Relaxed structures: TaB2

In TaB2, every B atom was replaced by C, Al or Ga. Each began in the structure of TaB2, and the atoms and the lattice relaxed within its symmetry.

TaB2 (P6/mmm), relaxed in PBE (VASP):
{"group": "P6/mmm", "cell": {"a": 3.101, "c": 3.326}, "sites": [["B", "2d", "1/3", "2/3", 0.5], ["Ta", "1a", 0, 0, 0]]}

TaC2 (P6/mmm), unstable to distortion according to a learned potential, relaxed in PBE (VASP):
{"group": "P6/mmm", "cell": {"a": 3.242, "c": 3.042}, "sites": [["C", "2d", "1/3", "2/3", 0.5], ["Ta", "1a", 0, 0, 0]]}

TaAl2 (P6/mmm), relaxed in PBE (VASP):
{"group": "P6/mmm", "cell": {"a": 4.504, "c": 2.79}, "sites": [["Al", "2d", "1/3", "2/3", 0.5], ["Ta", "1a", 0, 0, 0]]}

TaAl2 (P6/mmm), relaxed in LDA (GPAW):
{"group": "P6/mmm", "cell": {"a": 4.428, "c": 2.75}, "sites": [["Al", "2d", "1/3", "2/3", 0.5], ["Ta", "1a", 0, 0, 0]]}

TaAl2 (P6/mmm), relaxed in SCAN (VASP):
{"group": "P6/mmm", "cell": {"a": 4.461, "c": 2.757}, "sites": [["Al", "2d", "1/3", "2/3", 0.5], ["Ta", "1a", 0, 0, 0]]}

TaGa2 (P6/mmm), unstable to distortion according to a learned potential, relaxed in PBE (VASP):
{"group": "P6/mmm", "cell": {"a": 4.546, "c": 2.746}, "sites": [["Ga", "2d", "1/3", "2/3", 0.5], ["Ta", "1a", 0, 0, 0]]}

TaGa2 (P6/mmm), unstable to distortion according to a learned potential, relaxed in LDA (GPAW):
{"group": "P6/mmm", "cell": {"a": 4.437, "c": 2.708}, "sites": [["Ga", "2d", "1/3", "2/3", 0.5], ["Ta", "1a", 0, 0, 0]]}

TaGa2 (P6/mmm), unstable to distortion according to a learned potential, relaxed in SCAN (VASP):
{"group": "P6/mmm", "cell": {"a": 4.468, "c": 2.71}, "sites": [["Ga", "2d", "1/3", "2/3", 0.5], ["Ta", "1a", 0, 0, 0]]}

TaC2 (P6/mmm), held on the lattice of TaB2, relaxed in PBE (VASP):
{"group": "P6/mmm", "cell": {"a": 3.101, "c": 3.326}, "sites": [["C", "2d", "1/3", "2/3", 0.5], ["Ta", "1a", 0, 0, 0]]}
